Triclinic NaLi3Sn2O6 from first principles

This crystal was derived from Na2TiO3 (C2/c) by replacing Ti by Sn, then replacing 75% of the Na by Li in an ordered pattern.

The geometry is from r2SCAN (our DFT code, 500 eV cutoff). Single-point runs followed with the hybrid HSE06 (VASP) and mBJ (VASP). Values from PBEsol (our DFT code) follow a separate relaxation.

Computing times, on virtual CPUs of a shared AMD EPYC server
Method | k-points | One run
r2SCAN (our DFT code) | 5×5×5 | 1.7 min on 1 CPU
PBEsol (our DFT code) | 5×5×5 | 60 s on 1 CPU
mBJ (VASP) | 5×5×5 | not given
MS0 (VASP) | 5×5×5 | not given
HISS (our DFT code) | 3×3×3 | 62 s on 1 CPU
HSE06 (VASP) | 3×3×3 | not given
One run is the wall time to compute the 12-atom cell from scratch, at fixed geometry with those k-points, plus any analysis of its bands, orbitals and charges, which differs between methods.

The crystal is triclinic (P1). Its primitive cell in POSCAR format:
NaLi3Sn2O6
1.0
4.9801 -3.0519 -0.3673
5.0409 3.1424 -0.379
-2.7811 -0.0312 5.0338
O Li Na Sn
6 3 1 2
Direct
0.9095 0.0863 0.7469
0.125 0.9268 0.2844
0.7421 0.5359 0.574
0.2705 0.4342 0.3837
0.3987 0.2997 0.8816
0.5978 0.7128 0.0904
0.0746 0.2159 0.6057
0.9448 0.7705 0.4202
0.1868 0.1009 0.1077
0.7434 0.9225 0.9311
0.589 0.3967 0.7298
0.4178 0.5978 0.2446

Na has 5 O at 2.22 to 2.42 Å; Sn has 5 O at 1.94 to 2.11 Å.

Property | Method and value
Band gap (eV) | r2SCAN gives 2.91, HSE06 gives 4.02, PBEsol gives 2.29, mBJ gives 4.35
Formation energy (eV/atom) | r2SCAN gives −1.931, PBEsol gives −1.818
Volume per atom (Å³) | r2SCAN gives 12.48, PBEsol gives 12.56
Mean static permittivity | r2SCAN gives 8.0, PBEsol gives 8.6
Bulk modulus (GPa) | PBEsol gives 67
Harmonic-mean electron mass (m_e) | r2SCAN gives 0.433, PBEsol gives 0.417

In r2SCAN the gap is direct; the valence edge is mainly O p.

At 0 K, r2SCAN finds no imaginary vibration at the zone centre.